Relaxed structures: K5PdO2Br

In K5PdO2Br, one K atom in 20 (10-fold site) was replaced by Ca, Sr or Cs. All runs used one cell of 36 atoms, in which the atoms and the lattice relaxed.

Ca substituting for K (10-fold site) in K5PdO2Br (P4/mmm), 1 in 20, spin-polarized, relaxed in r2SCAN:
36
Lattice="10.5777 0.0073 0 -0.0073 -10.5664 0 -5.2852 5.2796 -8.9744" pbc="T T T"
O 5.255 -5.28 -6.861
K -2.64 -5.301 -6.565
O -0.02 -5.287 -6.548
O 5.278 0.006 -6.544
K 5.289 -2.609 -6.436
K -2.653 0.025 -6.37
O 0.009 0.001 -6.371
K 5.384 2.619 -6.414
K 2.585 -5.25 -6.282
K 0.016 -2.654 -6.335
K 2.652 -0.055 -6.255
K -0.125 2.649 -6.297
Pd 5.3 -5.278 -4.682
Pd -0.028 -5.282 -4.496
Pd 5.264 0.005 -4.493
Pd 0.015 0.002 -4.308
K 5.301 -7.933 -2.654
K 7.938 -5.334 -2.735
K 5.16 -2.631 -2.693
K 7.878 0.037 -2.708
K -0.004 -7.896 -2.553
K 2.632 -5.254 -2.619
O 5.294 -5.279 -2.618
K 0.092 -2.668 -2.575
O -0.014 -5.281 -2.446
K 2.652 -0.014 -2.424
O 5.272 0 -2.442
O -0.03 0 -2.129
Br 8.127 -8.22 -0.008
Br 2.692 -7.807 -0.008
K 0.045 -5.251 -0.008
K 5.194 -5.269 -0.008
Br 2.696 -2.738 -0.008
Br 8.167 -2.344 -0.008
K 5.47 -0.042 -0.008
Ca 10.157 -0.007 -0.008

Ca substituting for K (10-fold site) in K5PdO2Br (P4/mmm), 1 in 20, spin-polarized, relaxed in r2SCAN+rVV10:
36
Lattice="10.4854 0.0025 0 -0.0025 -10.475 0 -5.2415 5.2363 -8.9301" pbc="T T T"
O 5.209 -5.238 -6.821
K -2.617 -5.244 -6.53
O -0.018 -5.241 -6.52
O 5.235 0.003 -6.515
K 5.259 -2.591 -6.404
K -2.627 0.014 -6.353
O 0.01 0 -6.353
K 5.332 2.596 -6.377
K 0.006 -2.63 -6.322
K -0.105 2.625 -6.282
K 2.567 -5.216 -6.246
K 2.631 -0.036 -6.244
Pd 5.256 -5.235 -4.651
Pd -0.026 -5.236 -4.474
Pd 5.218 0.002 -4.471
Pd 0.015 0.001 -4.295
K 7.872 -5.273 -2.701
K 5.136 -2.611 -2.663
K 7.811 0.023 -2.699
K 5.247 -7.866 -2.623
K 2.614 -5.222 -2.592
O 5.251 -5.236 -2.592
K 0.088 -2.643 -2.569
K 0.015 -7.829 -2.541
O -0.009 -5.235 -2.43
K 2.627 -0.006 -2.415
O 5.226 -0.002 -2.425
O -0.033 -0.001 -2.124
Br 8.045 -8.129 -0.007
Br 2.661 -7.759 -0.007
K 0.04 -5.199 -0.007
K 5.172 -5.224 -0.007
Br 2.661 -2.699 -0.007
Br 8.074 -2.361 -0.007
K 5.419 -0.048 -0.007
Ca 10.071 -0.015 -0.007

Sr substituting for K (10-fold site) in K5PdO2Br (P4/mmm), 1 in 20, spin-polarized, relaxed in r2SCAN:
{"group": "I4/mmm", "cell": {"a": 10.552, "c": 18.187}, "sites": [["Br", "8h", 0.2293, 0.2293, 0], ["K", "2b", 0, 0, 0.5], ["K", "4c", 0, 0.5, 0], ["K", "16n", 0, 0.2513, 0.3532], ["K", "16n", 0, 0.2526, 0.1457], ["O", "4e", 0, 0, 0.128], ["O", "4e", 0, 0, 0.3592], ["O", "8g", 0, 0.5, 0.1366], ["Pd", "4d", 0, 0.5, 0.25], ["Pd", "4e", 0, 0, 0.2454], ["Sr", "2a", 0, 0, 0]]}

Sr substituting for K (10-fold site) in K5PdO2Br (P4/mmm), 1 in 20, spin-polarized, relaxed in PBEsol:
{"group": "I4/mmm", "cell": {"a": 10.53, "c": 18.028}, "sites": [["Br", "8h", 0.2249, 0.2249, 0], ["K", "2b", 0, 0, 0.5], ["K", "4c", 0, 0.5, 0], ["K", "16n", 0, 0.2514, 0.3522], ["K", "16n", 0, 0.2524, 0.1448], ["O", "4e", 0, 0, 0.1287], ["O", "4e", 0, 0, 0.3585], ["O", "8g", 0, 0.5, 0.1369], ["Pd", "4d", 0, 0.5, 0.25], ["Pd", "4e", 0, 0, 0.245], ["Sr", "2a", 0, 0, 0]]}

Sr substituting for K (10-fold site) in K5PdO2Br (P4/mmm), 1 in 20, spin-polarized, relaxed in r2SCAN+rVV10:
{"group": "I4/mmm", "cell": {"a": 10.462, "c": 18.081}, "sites": [["Br", "8h", 0.2309, 0.2309, 0], ["K", "2b", 0, 0, 0.5], ["K", "4c", 0, 0.5, 0], ["K", "16n", 0, 0.2512, 0.354], ["K", "16n", 0, 0.2525, 0.1463], ["O", "4e", 0, 0, 0.1282], ["O", "4e", 0, 0, 0.36], ["O", "8g", 0, 0.5, 0.1362], ["Pd", "4d", 0, 0.5, 0.25], ["Pd", "4e", 0, 0, 0.2459], ["Sr", "2a", 0, 0, 0]]}

Cs substituting for K (10-fold site) in K5PdO2Br (P4/mmm), 1 in 20, relaxed in r2SCAN:
{"group": "I4/mmm", "cell": {"a": 10.508, "c": 18.585}, "sites": [["Br", "8h", 0.2439, 0.2439, 0.5], ["Cs", "2a", 0, 0, 0], ["K", "2b", 0, 0, 0.5], ["K", "4c", 0, 0.5, 0], ["K", "16n", 0, 0.2497, 0.36], ["K", "16n", 0, 0.2509, 0.1495], ["O", "4e", 0, 0, 0.1459], ["O", "4e", 0, 0, 0.3665], ["O", "8g", 0, 0.5, 0.138], ["Pd", "4d", 0, 0.5, 0.25], ["Pd", "4e", 0, 0, 0.2559]]}

Cs substituting for K (10-fold site) in K5PdO2Br (P4/mmm), 1 in 20, relaxed in PBEsol:
{"group": "I4/mmm", "cell": {"a": 10.468, "c": 18.397}, "sites": [["Br", "8h", 0.2448, 0.2448, 0.5], ["Cs", "2a", 0, 0, 0], ["K", "2b", 0, 0, 0.5], ["K", "4c", 0, 0.5, 0], ["K", "16n", 0, 0.2497, 0.3596], ["K", "16n", 0, 0.2509, 0.1498], ["O", "4e", 0, 0, 0.1457], ["O", "4e", 0, 0, 0.3663], ["O", "8g", 0, 0.5, 0.1382], ["Pd", "4d", 0, 0.5, 0.25], ["Pd", "4e", 0, 0, 0.2557]]}

Cs substituting for K (10-fold site) in K5PdO2Br (P4/mmm), 1 in 20, relaxed in r2SCAN+rVV10:
{"group": "I4/mmm", "cell": {"a": 10.427, "c": 18.47}, "sites": [["Br", "8h", 0.244, 0.244, 0.5], ["Cs", "2a", 0, 0, 0], ["K", "2b", 0, 0, 0.5], ["K", "4c", 0, 0.5, 0], ["K", "16n", 0, 0.2497, 0.3602], ["K", "16n", 0, 0.2508, 0.1488], ["O", "4e", 0, 0, 0.1456], ["O", "4e", 0, 0, 0.3667], ["O", "8g", 0, 0.5, 0.1376], ["Pd", "4d", 0, 0.5, 0.25], ["Pd", "4e", 0, 0, 0.2558]]}
